Relaxed structures: W2SeTe3

The amount of Cl in W2SeTe3 was varied, by putting it in place of one Te atom (site 2 of 3) in cells of 24 and 12 atoms. In each cell the atoms and the lattice relaxed.

Cl substituting for Te (site 2 of 3) in W2SeTe3 (P3m1), 8.33% Cl, relaxed in rev-vdW-DF2 (VASP):
{"group": "P3m1", "cell": {"a": 6.888, "c": 13.893}, "sites": [["Cl", "1c", "2/3", "1/3", 0.6296], ["Se", "1c", "2/3", "1/3", 0.8915], ["Se", "3d", 0.1719, 0.3439, 0.8701], ["Te", "1a", 0, 0, 0.1118], ["Te", "1a", 0, 0, 0.3807], ["Te", "3d", 0.0011, 0.5005, 0.1127], ["Te", "3d", 0.1679, 0.3357, 0.6262], ["Te", "3d", 0.5004, 0.0008, 0.3801], ["W", "1a", 0, 0, 0.7599], ["W", "1c", "2/3", "1/3", 0.2459], ["W", "3d", 0.1662, 0.3324, 0.2467], ["W", "3d", 0.5195, 0.0391, 0.7577]]}
